Mg3Hg3S4Te2 (P3m1)

Mg3Hg3S4Te2 was modelled from Cd3Hg3S4Te2 (P3m1; itself made from CdS by substitution) by replacing Cd by Zn, then replacing Zn by Mg.

r2SCAN: meta-GGA DFT (VASP), gave the structure
PBEsol: plane-wave DFT (VASP), relaxed for itself
MACE-MPA-0: machine-learned potential, relaxed for itself

Computing times, on virtual CPUs of a shared Intel Xeon server
Method | k-points | One run
r2SCAN (VASP) | 10×10×2 | not given
r2SCAN (GPAW) | 10×10×2 | 18 min on 8 CPUs
PBEsol (VASP) | 10×10×2 | not given
HSE06 (VASP) | 6×6×1 | not given
MACE-MPA-0 | n/a | under 1 s on 1 CPU
One run is the wall time to compute the 12-atom cell from scratch, at fixed geometry with those k-points, plus any analysis of its bands, orbitals and charges, which differs between methods.

The formation energy's elemental references include the S8 molecule.

The crystal is trigonal (P3m1). Its primitive cell in POSCAR format:
Mg3Hg3S4Te2
1.0
4.2664 0 0
-2.1332 3.6948 0
0 0 20.8304
S Mg Te Hg
4 3 2 3
Direct
0.6667 0.3333 0.1191
0 0 0.6279
0.6667 0.3333 0.465
0 0 0.9742
0 0 0.1457
0.6667 0.3333 0.0014
0.6667 0.3333 0.654
0 0 0.2818
0.6667 0.3333 0.7902
0 0 0.5022
0.6667 0.3333 0.3419
0 0 0.8506

At 0 K, MACE-MPA-0 finds no imaginary vibration in a supercell of 48 atoms.

Formation energy (eV/atom): r2SCAN gives −0.803, PBEsol gives −0.678, MACE-MPA-0 gives −0.694
Volume per atom (Å³): r2SCAN gives 27.36, PBEsol gives 26.91, MACE-MPA-0 gives 28.28
Bulk modulus (GPa): MACE-MPA-0 gives 43

It has no band gap in r2SCAN.